Pt6AlGe (I-42m)

This crystal was built from Pt6GaGe (I-42m) by replacing Ga by Al.

Method
We optimised the atoms and lattice with plane-wave PBEsol, keeping the symmetry. For comparison we relaxed it with the hybrid HSE06 and the machine-learned potential MACE-MPA-0.

Computing times, on virtual CPUs of a shared AMD EPYC server
Method | k-points | One run
PBEsol | 9×9×9 | 55 s on 1 CPU
r2SCAN | 9×9×9 | 86 s on 1 CPU
HSE06 | 7×7×7 | 51 s on 8 CPUs
MACE-MPA-0 | n/a | under 1 s on 1 CPU
One run is the wall time to compute the 8-atom cell from scratch, at fixed geometry with those k-points, plus any analysis of its bands, orbitals and charges, which differs between methods.

HSE06 tends to make a metal's bands too wide and its moments too large, so a GGA is often nearer to measurement. The density of states is a broadened average over interpolated bands, and can be 20% or more from the value at the Fermi level itself.

Structure
data_Pt6AlGe
_symmetry_space_group_name_H-M 'I-42m'
_symmetry_Int_Tables_number 121
_cell_length_a 5.476
_cell_length_b 5.476
_cell_length_c 7.894
_cell_angle_alpha 90
_cell_angle_beta 90
_cell_angle_gamma 90
loop_
_atom_site_label
_atom_site_fract_x
_atom_site_fract_y
_atom_site_fract_z
Al1 0 0 0
Ge1 0 0 0.5
Pt1 0 0.5 0
Pt2 0.2962 0.2962 0.2458

Properties
Property | PBEsol | HSE06 | MACE-MPA-0
Formation energy (eV/atom) | −0.528 | −0.655 | −0.522
Volume per atom (Å³) | 14.79 | 14.89 | 15.30
Bulk modulus (GPa) | 243 | n/a | 222
Density of states at E_F (states/eV per atom) | 0.51 | 0.40 | n/a
Shear modulus (GPa) | 53 | n/a | 57
Debye temperature from elasticity (K) | 238 | n/a | 247
Highest phonon at Γ (cm⁻¹) | 309 | n/a | 308

It has no band gap in PBEsol, and the states at the Fermi level are mainly Pt d. It has none in HSE06 either.

Stability
At 0 K, PBEsol finds an imaginary vibration in a supercell of 64 atoms, which may only come from too few k-points.